Relaxed structures: NaCrO2

A uniaxial stress strained NaCrO2 along [001]. Positive strain is tensile. Indices refer to the conventional cell of the ordered crystal (C2/m). The atoms and the rest of the lattice relaxed, so that the only stress is the imposed one.

NaCrO2 (C2/m), -1.5% uniaxial strain along [001], spin-polarized, relaxed in PBEsol (VASP):
{"group": "C2/m", "cell": {"a": 5.066, "b": 2.985, "c": 5.509, "beta": 107.76}, "sites": [["Cr", "2a", 0, 0, 0], ["Na", "2d", 0, 0.5, 0.5], ["O", "4i", 0.23, 0.5, 0.1995]]}

NaCrO2 (C2/m), +1.5% uniaxial strain along [001], spin-polarized, relaxed in PBEsol (VASP):
{"group": "C2/m", "cell": {"a": 5.027, "b": 2.977, "c": 5.677, "beta": 108.47}, "sites": [["Cr", "2a", 0, 0, 0], ["Na", "2d", 0, 0.5, 0.5], ["O", "4i", 0.2326, 0.5, 0.1978]]}

NaCrO2 (C2/m), +3% uniaxial strain along [001], spin-polarized, relaxed in PBEsol (VASP):
{"group": "C2/m", "cell": {"a": 5.012, "b": 2.975, "c": 5.761, "beta": 108.98}, "sites": [["Cr", "2a", 0, 0, 0], ["Na", "2d", 0, 0.5, 0.5], ["O", "4i", 0.2345, 0.5, 0.197]]}

NaCrO2 (C2/m), +3% uniaxial strain along [001], other dimensions held, spin-polarized, relaxed in PBEsol (VASP):
{"group": "C2/m", "cell": {"a": 5.06, "b": 2.981, "c": 5.761, "beta": 108.57}, "sites": [["Cr", "2a", 0, 0, 0], ["Na", "2d", 0, 0.5, 0.5], ["O", "4i", 0.2329, 0.5, 0.1956]]}
